Crystal record: InAlNSb (Cm)

InAlNSb was derived from InGaNSb (Cm; itself made from InSb by substitution) by replacing Ga by Al.

Structure relaxed by PBE in the program VASP. Relaxed separately: the machine-learned potential PET-MAD-S 1.6.

Computing times, on virtual CPUs of a shared server
Method | k-points | One run
PBE (VASP) | 10×10×8 | 2.8 min on 1 CPU
r2SCAN (VASP) | 10×10×8 | 4.4 min on 2 CPUs
PET-MAD-S 1.6 | n/a | under 1 s on 1 CPU
One run is the wall time to compute the 4-atom cell from scratch, at fixed geometry with those k-points, plus any analysis of its bands, orbitals and charges, which differs between methods.

A machine-learned potential finds that this structure, once disturbed, distorts and gains at least 390 meV per atom. The density of states is a broadened average over interpolated bands, and can be 20% or more from the value at the Fermi level itself. The Fermi velocity is from interpolated bands, which at times puts it 10 to 20% too low.

{"space_group": "Cm (No. 8)", "abc_angstrom": [5.445, 5.576, 5.883], "angles": [90, 113.69, 90], "sites": [["N", "2a", 0.0355, 0, 0.5377], ["Al", "2a", 0.3994, 0, 0.6142], ["In", "2a", 0.6051, 0, 0.2331], ["Sb", "2a", 0.9601, 0, 0.865]]}

At 0 K, PET-MAD-S 1.6 finds it unstable, with imaginary vibration at the zone centre (down to 158i cm⁻¹). In PBE it is unstable against its elements.

Property | PBE | PET-MAD-S 1.6
Formation energy (eV/atom) | 0.300 | 0.270
Volume per atom (Å³) | 20.44 | 19.44
Density of states at E_F (states/eV per atom) | 0.30 | n/a
Mean Fermi velocity (10⁵ m/s) | 5.1 | n/a

It has no band gap in PBE. Local-orbital PBEsol in the program CP2K has no result, as its relaxation didn't settle in 14 steps.